Crystal record: HfRu2Sb2 (I4/mmm)

HfRu2Sb2 was built from ScRu2P2 (I4/mmm) by replacing Sc by Hf, then replacing P by Sb.

Structure relaxed by r2SCAN in our DFT code. Also run on that structure: RPA@r2SCAN (VASP). Relaxed separately: the hybrid HSE06 (our DFT code).

Computing times, on virtual CPUs of a shared Intel Xeon server
Method | k-points | One run
r2SCAN (our DFT code) | 10×10×10 | 2.6 min on 1 CPU
r2SCAN (VASP) | 10×10×10 | not given
LAK (VASP) | 10×10×10 | not given
MS-PBEl (VASP) | 10×10×10 | not given
HSE06 (our DFT code) | 8×8×8 | 2.5 min on 6 CPUs
RPA@r2SCAN (VASP) | n/a | not given
PBEsol+DMFT (w2dynamics) | 10×10×10 | not given
One run is the wall time to compute the 5-atom cell from scratch, at fixed geometry with those k-points, plus any analysis of its bands, orbitals and charges, which differs between methods. The RPA's time for a cell covers about twenty starts of its program, on the primitive cell and several k-meshes, which count as one run. DMFT's k-points and times are for primitive cells, which can have fewer atoms, and one run covers its bands and all the iterations of its loop.

A machine-learned potential finds that this structure, once disturbed, distorts and gains at least 339 meV per atom. The RPA's numerical error is about 5 meV per atom in a crystal with a clear gap and 15 in one without, or at times three times that, so it doesn't resolve smaller differences. HSE06 tends to make a metal's bands too wide and its moments too large, so a GGA is often nearer to measurement. The density of states is a broadened average over interpolated bands, and can be 20% or more from the value at the Fermi level itself.

{"space_group": "I4/mmm (No. 139)", "abc_angstrom": [4.287, 4.287, 10.743], "angles": [90, 90, 90], "sites": [["Sb", "4e", 0, 0, 0.375], ["Hf", "2a", 0, 0, 0], ["Ru", "4d", 0, 0.5, 0.25]]}

Formation energy (eV/atom): r2SCAN gives 0.068, HSE06 gives −0.090, RPA@r2SCAN gives 0.091
Volume per atom (Å³): r2SCAN gives 19.74, HSE06 gives 19.45
Density of states at E_F (states/eV per atom): r2SCAN gives 0.44, HSE06 gives 0.36
Highest phonon at Γ (cm⁻¹): r2SCAN gives 278, HSE06 gives 288

It has no band gap in r2SCAN, and the states at the Fermi level are mainly Ru d and Hf d. It has none in HSE06 either. Local-orbital WC in the program SIESTA disagrees on the formation energy, giving 0.213 eV/atom. Dynamical mean-field theory (PBEsol+DMFT in w2dynamics; U = 4.7 eV and J = 0.62 eV on Ru d; a static U of 2 eV on Sb p) describes the paramagnet at 600 K. Such results depend on U and J, and some true Mott insulators stay metals. The paramagnet is a Fermi liquid. It has a mass enhancement of 1.1 and no large unscreened d moment.

At 0 K, r2SCAN finds no imaginary vibration at the zone centre, though r2SCAN in the program VASP finds a vibration that is very soft or unstable. In r2SCAN it is unstable against its elements.